MnNi8 (I4/mmm)

MnNi8 was modelled from FeNi8 (I4/mmm) by replacing Fe by Mn.

How was it computed?
Structure relaxed by r2SCAN in a DFT program. Relaxed separately: the hybrid HSE06 and PBEsol.

Computing times, on virtual CPUs of a shared AMD EPYC server
Method | k-points | One run
r2SCAN | 9×9×9 | 96 s on 1 CPU
PBEsol | 9×9×9 | 67 s on 1 CPU
r2SCAN+rVV10 | 9×9×9 | 41 s on 2 CPUs
HISS | 9×9×9 | 64 s on 16 CPUs
HSE06 | 9×9×9 | 86 s on 16 CPUs
PBEsol+DMFT (w2dynamics) | 10×10×10 | not given
One run is the wall time to compute the 9-atom cell from scratch, at fixed geometry with those k-points, plus any analysis of its bands, orbitals and charges, which differs between methods. DMFT's k-points and times are for primitive cells, which can have fewer atoms, and one run covers its bands and all the iterations of its loop.

r2SCAN tends to overstate a metal's moments. The formation energy's elemental references include antiferromagnetic fcc Mn. HSE06 tends to make a metal's bands too wide and its moments too large, so a GGA is often nearer to measurement. The density of states is a broadened average over interpolated bands, and can be 20% or more from the value at the Fermi level itself. Bulk MnNi8 was computed with parallel spins. At its relaxed geometry under PBEsol, the lower of two antiparallel starts ends about 30 meV per magnetic atom higher, and no other order was tried. That test may not hold for r2SCAN, which finds much larger moments.

Where are the atoms?
The crystal is tetragonal (I4/mmm). Its primitive cell in extended XYZ format, in Å:
9
Lattice="-3.7254 3.7254 1.7506 3.7254 -3.7254 1.7506 3.7254 3.7254 -1.7506" pbc="T T T"
Mn 0 0 0
Ni 2.471 2.471 0
Ni 1.255 1.255 1.751
Ni 1.255 -1.255 1.751
Ni -1.255 1.255 1.751
Ni 2.498 0 0
Ni 4.953 0 0
Ni 0 2.498 0
Ni 0 4.953 0

What does the calculation predict?
Property | r2SCAN | HSE06 | PBEsol
Formation energy (eV/atom) | −0.082 | −0.166 | −0.034
Spin moment per atom (μB) | 1.00 | 1.14 | 0.80
Volume per atom (Å³) | 10.80 | 11.49 | 10.52
Bulk modulus (GPa) | n/a | n/a | 217
Density of states at E_F (states/eV per atom) | 0.84 | 0.27 | 1.32
Shear modulus (GPa) | n/a | n/a | 109

It has no band gap in r2SCAN, and the states at the Fermi level are mainly Ni d. It has none in HISS or HSE06 either. Dynamical mean-field theory (PBEsol+DMFT in w2dynamics; U = 6 eV and J = 0.76 eV on Mn d; U = 8.5 eV and J = 0.93 eV on Ni d) describes the paramagnet at 600 K. Such results depend on U and J. The paramagnet is a metal whose carriers scatter off the localised d electrons of Mn, so no mass enhancement is given. It has unscreened d moments of up to 3.5 μB.

What is known of its stability?
At 0 K, r2SCAN finds no imaginary vibration at the zone centre.